Relaxed structures: C4H4N6S2

Hydrostatic pressure was applied to C4H4N6S2. The atoms and the lattice relaxed at each pressure.

C4H4N6S2 (C2/c), relaxed in r2SCAN+D3(BJ) (our DFT code):
{"group": "C2/c", "cell": {"a": 13.835, "b": 6.321, "c": 9.887, "beta": 122.43}, "sites": [["C", "8f", 0.1118, 0.2741, 0.9615], ["C", "8f", 0.1428, 0.4223, 0.5657], ["H", "8f", 0.134, 0.4628, 0.2645], ["H", "8f", 0.1569, 0.2554, 0.5911], ["N", "8f", 0.1123, 0.2428, 0.0945], ["N", "8f", 0.131, 0.4793, 0.9392], ["N", "8f", 0.132, 0.4381, 0.1585], ["S", "8f", 0.0887, 0.0723, 0.826]]}

C4H4N6S2 (C2/c), relaxed in rVV10 (our DFT code):
{"group": "C2/c", "cell": {"a": 13.937, "b": 6.331, "c": 9.917, "beta": 122.89}, "sites": [["C", "8f", 0.1124, 0.2696, 0.9638], ["C", "8f", 0.1431, 0.424, 0.5677], ["H", "8f", 0.1342, 0.4626, 0.268], ["H", "8f", 0.1566, 0.256, 0.5922], ["N", "8f", 0.1127, 0.2389, 0.0974], ["N", "8f", 0.1315, 0.4759, 0.941], ["N", "8f", 0.1323, 0.4366, 0.1615], ["S", "8f", 0.09, 0.066, 0.8278]]}

C4H4N6S2 (C2/c), relaxed in r2SCAN+rVV10 (our DFT code):
{"group": "C2/c", "cell": {"a": 13.684, "b": 6.292, "c": 9.888, "beta": 122.29}, "sites": [["C", "8f", 0.1124, 0.2744, 0.9609], ["C", "8f", 0.1427, 0.4209, 0.5644], ["H", "8f", 0.1343, 0.4631, 0.2637], ["H", "8f", 0.1564, 0.2529, 0.5897], ["N", "8f", 0.1131, 0.2423, 0.094], ["N", "8f", 0.131, 0.4806, 0.938], ["N", "8f", 0.1323, 0.4386, 0.1576], ["S", "8f", 0.0895, 0.0718, 0.8256]]}

C4H4N6S2 (C2/c), relaxed in HSE06+D3(BJ) (our DFT code):
{"group": "C2/c", "cell": {"a": 14.092, "b": 6.459, "c": 9.792, "beta": 122.67}, "sites": [["C", "8f", 0.1107, 0.2729, 0.9606], ["C", "8f", 0.1438, 0.4293, 0.5636], ["H", "8f", 0.134, 0.4663, 0.2641], ["H", "8f", 0.1589, 0.266, 0.5883], ["N", "8f", 0.1111, 0.2475, 0.0945], ["N", "8f", 0.1314, 0.4712, 0.9371], ["N", "8f", 0.132, 0.438, 0.1576], ["S", "8f", 0.0867, 0.073, 0.8251]]}

C4H4N6S2 (C2/c), relaxed in vdW-DF2 (SIESTA):
{"group": "C2/c", "cell": {"a": 14.332, "b": 6.479, "c": 10.081, "beta": 123.79}, "sites": [["C", "8f", 0.1135, 0.2701, 0.9673], ["C", "8f", 0.1415, 0.4235, 0.5707], ["H", "8f", 0.1335, 0.4627, 0.2716], ["H", "8f", 0.1533, 0.2548, 0.5945], ["N", "8f", 0.114, 0.2379, 0.102], ["N", "8f", 0.1307, 0.4771, 0.9434], ["N", "8f", 0.1322, 0.4372, 0.1658], ["S", "8f", 0.0917, 0.0669, 0.8308]]}

C4H4N6S2 (C2/c), at 2 GPa, relaxed in r2SCAN+D3(BJ) (our DFT code):
{"group": "C2/c", "cell": {"a": 13.177, "b": 5.926, "c": 9.878, "beta": 121.59}, "sites": [["C", "8f", 0.1138, 0.2716, 0.961], ["C", "8f", 0.143, 0.4078, 0.5678], ["H", "8f", 0.1356, 0.4582, 0.2661], ["H", "8f", 0.1555, 0.2301, 0.5946], ["N", "8f", 0.1152, 0.2318, 0.0938], ["N", "8f", 0.1314, 0.4924, 0.9403], ["N", "8f", 0.1338, 0.4382, 0.1598], ["S", "8f", 0.0916, 0.062, 0.8242]]}

C4H4N6S2 (C2/c), at 2 GPa, relaxed in rVV10 (our DFT code):
{"group": "C2/c", "cell": {"a": 13.333, "b": 5.956, "c": 9.918, "beta": 122.16}, "sites": [["C", "8f", 0.114, 0.2683, 0.9639], ["C", "8f", 0.1429, 0.4098, 0.5709], ["H", "8f", 0.1353, 0.4572, 0.2703], ["H", "8f", 0.1548, 0.2316, 0.5972], ["N", "8f", 0.115, 0.2286, 0.097], ["N", "8f", 0.1316, 0.4896, 0.9431], ["N", "8f", 0.1336, 0.4364, 0.1634], ["S", "8f", 0.0927, 0.0579, 0.8265]]}

C4H4N6S2 (C2/c), at 2 GPa, relaxed in r2SCAN+rVV10 (our DFT code):
{"group": "C2/c", "cell": {"a": 13.117, "b": 5.895, "c": 9.887, "beta": 121.63}, "sites": [["C", "8f", 0.1141, 0.272, 0.961], ["C", "8f", 0.1427, 0.4065, 0.5677], ["H", "8f", 0.1356, 0.4579, 0.2659], ["H", "8f", 0.155, 0.2276, 0.5947], ["N", "8f", 0.1155, 0.2309, 0.0936], ["N", "8f", 0.1313, 0.4939, 0.9402], ["N", "8f", 0.1338, 0.4382, 0.1595], ["S", "8f", 0.0922, 0.0616, 0.8242]]}

C4H4N6S2 (C2/c), at 2 GPa, relaxed in HSE06+D3(BJ) (our DFT code):
{"group": "C2/c", "cell": {"a": 13.32, "b": 5.996, "c": 9.798, "beta": 121.86}, "sites": [["C", "8f", 0.113, 0.2705, 0.961], ["C", "8f", 0.1436, 0.4125, 0.5675], ["H", "8f", 0.1354, 0.46, 0.2668], ["H", "8f", 0.1569, 0.237, 0.594], ["N", "8f", 0.1141, 0.2347, 0.0943], ["N", "8f", 0.1318, 0.4869, 0.9399], ["N", "8f", 0.1335, 0.4377, 0.1598], ["S", "8f", 0.0904, 0.0618, 0.8239]]}

C4H4N6S2 (C2/c), at 4 GPa, relaxed in r2SCAN+D3(BJ) (our DFT code):
{"group": "C2/c", "cell": {"a": 12.833, "b": 5.737, "c": 9.844, "beta": 121.38}, "sites": [["C", "8f", 0.1147, 0.2706, 0.9617], ["C", "8f", 0.1428, 0.4, 0.5699], ["H", "8f", 0.1361, 0.4561, 0.2684], ["H", "8f", 0.1543, 0.2167, 0.5973], ["N", "8f", 0.1166, 0.2263, 0.0946], ["N", "8f", 0.1314, 0.4992, 0.9416], ["N", "8f", 0.1344, 0.4385, 0.1616], ["S", "8f", 0.0934, 0.0572, 0.8241]]}

C4H4N6S2 (C2/c), at 4 GPa, relaxed in rVV10 (our DFT code):
{"group": "C2/c", "cell": {"a": 12.989, "b": 5.763, "c": 9.895, "beta": 121.87}, "sites": [["C", "8f", 0.1149, 0.2677, 0.964], ["C", "8f", 0.1425, 0.4017, 0.5725], ["H", "8f", 0.1357, 0.4549, 0.2718], ["H", "8f", 0.1535, 0.2179, 0.5996], ["N", "8f", 0.1164, 0.2232, 0.0972], ["N", "8f", 0.1315, 0.497, 0.944], ["N", "8f", 0.1342, 0.4368, 0.1646], ["S", "8f", 0.0943, 0.0537, 0.8259]]}

C4H4N6S2 (C2/c), at 4 GPa, relaxed in r2SCAN+rVV10 (our DFT code):
{"group": "C2/c", "cell": {"a": 12.786, "b": 5.717, "c": 9.851, "beta": 121.42}, "sites": [["C", "8f", 0.115, 0.2707, 0.9618], ["C", "8f", 0.1424, 0.3994, 0.5698], ["H", "8f", 0.136, 0.4557, 0.2683], ["H", "8f", 0.1536, 0.2152, 0.5972], ["N", "8f", 0.1169, 0.2255, 0.0946], ["N", "8f", 0.1313, 0.4999, 0.4415], ["N", "8f", 0.1343, 0.4384, 0.1614], ["S", "8f", 0.0939, 0.0568, 0.8242]]}

C4H4N6S2 (C2/c), at 4 GPa, relaxed in HSE06+D3(BJ) (our DFT code):
{"group": "C2/c", "cell": {"a": 12.921, "b": 5.768, "c": 9.784, "beta": 121.57}, "sites": [["C", "8f", 0.1143, 0.2697, 0.9615], ["C", "8f", 0.1433, 0.4031, 0.5697], ["H", "8f", 0.136, 0.457, 0.2686], ["H", "8f", 0.1552, 0.2209, 0.5971], ["N", "8f", 0.1159, 0.2282, 0.0946], ["N", "8f", 0.1318, 0.4957, 0.9414], ["N", "8f", 0.1342, 0.4379, 0.1614], ["S", "8f", 0.0925, 0.0567, 0.8235]]}

C4H4N6S2 (C2/c), at 8 GPa, relaxed in r2SCAN+D3(BJ) (our DFT code):
{"group": "C2/c", "cell": {"a": 12.399, "b": 5.528, "c": 9.764, "beta": 121.3}, "sites": [["C", "8f", 0.116, 0.2687, 0.963], ["C", "8f", 0.1425, 0.3911, 0.5724], ["H", "8f", 0.1364, 0.4547, 0.2722], ["H", "8f", 0.1528, 0.2012, 0.6002], ["N", "8f", 0.1179, 0.2203, 0.0963], ["N", "8f", 0.1315, 0.4937, 0.4431], ["N", "8f", 0.1349, 0.4395, 0.1642], ["S", "8f", 0.0957, 0.0509, 0.8242]]}

C4H4N6S2 (C2/c), at 8 GPa, relaxed in rVV10 (our DFT code):
{"group": "C2/c", "cell": {"a": 12.527, "b": 5.55, "c": 9.827, "beta": 121.57}, "sites": [["C", "8f", 0.1159, 0.2668, 0.9645], ["C", "8f", 0.1424, 0.3919, 0.5744], ["H", "8f", 0.136, 0.454, 0.2745], ["H", "8f", 0.1526, 0.2014, 0.6021], ["N", "8f", 0.1173, 0.2179, 0.0978], ["N", "8f", 0.1317, 0.4949, 0.445], ["N", "8f", 0.1345, 0.4384, 0.1663], ["S", "8f", 0.0966, 0.0485, 0.8257]]}

C4H4N6S2 (C2/c), at 8 GPa, relaxed in r2SCAN+rVV10 (our DFT code):
{"group": "C2/c", "cell": {"a": 12.355, "b": 5.516, "c": 9.767, "beta": 121.21}, "sites": [["C", "8f", 0.116, 0.2688, 0.963], ["C", "8f", 0.1422, 0.3908, 0.5723], ["H", "8f", 0.1364, 0.4544, 0.2723], ["H", "8f", 0.1525, 0.2002, 0.6002], ["N", "8f", 0.118, 0.2198, 0.0964], ["N", "8f", 0.1315, 0.4933, 0.4431], ["N", "8f", 0.1349, 0.4393, 0.1643], ["S", "8f", 0.0961, 0.051, 0.8243]]}

C4H4N6S2 (C2/c), at 8 GPa, relaxed in vdW-DF2 (SIESTA):
{"group": "C2/c", "cell": {"a": 12.761, "b": 5.67, "c": 9.977, "beta": 121.46}, "sites": [["C", "8f", 0.1158, 0.268, 0.9646], ["C", "8f", 0.1419, 0.3912, 0.5747], ["H", "8f", 0.1362, 0.4547, 0.2753], ["H", "8f", 0.152, 0.2009, 0.6027], ["N", "8f", 0.1182, 0.2174, 0.0991], ["N", "8f", 0.131, 0.4934, 0.4443], ["N", "8f", 0.1352, 0.4395, 0.1679], ["S", "8f", 0.0972, 0.0497, 0.826]]}
